Relaxed structures: CsO2

One point defect at a time was put into strained CsO2: Cs vacancy; O interstitial. The perfect cell has 24 atoms. Its lattice was held, and the atoms relaxed.

A neutral Cs vacancy in CsO2 (I4/mmm), under -2% of biaxial strain in the (001) plane, 24-atom cell, relaxed in PBEsol:
23
Lattice="0 -8.4738 0 -8.4738 0 0 -4.2369 4.2369 -7.1597" pbc="T T T"
O -10.512 -2.457 -6.511
O -6.423 -2.435 -6.511
O -6.335 1.731 -6.511
O -10.601 1.755 -6.511
O -8.494 0.446 -4.45
O -8.479 -4.001 -4.26
O -4.243 0.183 -4.232
O -4.258 -3.798 -4.032
Cs -6.272 -6.089 -3.651
Cs -2.225 -6.076 -3.655
Cs -10.509 -1.852 -3.514
Cs -6.461 -1.839 -3.51
O -8.494 0.439 -3.133
O -8.48 -4.054 -2.933
O -4.242 0.236 -2.905
O -4.257 -3.791 -2.715
O -6.275 -6.694 -0.654
O -2.186 -6.672 -0.654
O -6.364 -2.482 -0.654
O -2.098 -2.506 -0.654
Cs -8.462 -4.596 -0.003
Cs -4.241 -4.51 -0.003
Cs -4.221 -0.343 -0.003

A neutral O interstitial in CsO2 (I4/mmm), under -2% of biaxial strain in the (001) plane, 24-atom cell, relaxed in PBEsol:
25
Lattice="0 -8.4738 0 -8.4738 0 0 -4.2369 4.2369 -7.1597" pbc="T T T"
Cs -12.446 -4.216 -7.124
Cs -8.16 0.093 -7.099
Cs -8.139 -4.282 -6.963
Cs -12.471 0.061 -7.02
O -10.223 -2.124 -6.675
O -5.991 2.14 -6.631
O -6.033 -2.089 -6.297
O -10.296 2.133 -6.289
O -4.439 -4.07 -4.24
O -8.725 0.151 -4.196
O -8.786 -4.086 -4.062
O -4.523 0.174 -3.987
Cs -6.699 -6.16 -3.883
Cs -2.274 -1.96 -3.607
Cs -2.355 -6.238 -3.352
Cs -6.586 -1.997 -3.419
O -4.472 -4.019 -2.919
O -8.658 0.186 -2.865
O -8.714 -4.12 -2.732
O -4.512 0.05 -2.678
O -5 -6.415 -1.579
O -6.131 -6.252 -0.883
O -1.778 -2.077 -0.808
O -1.779 -6.334 -0.466
O -6.049 -2.104 -0.46
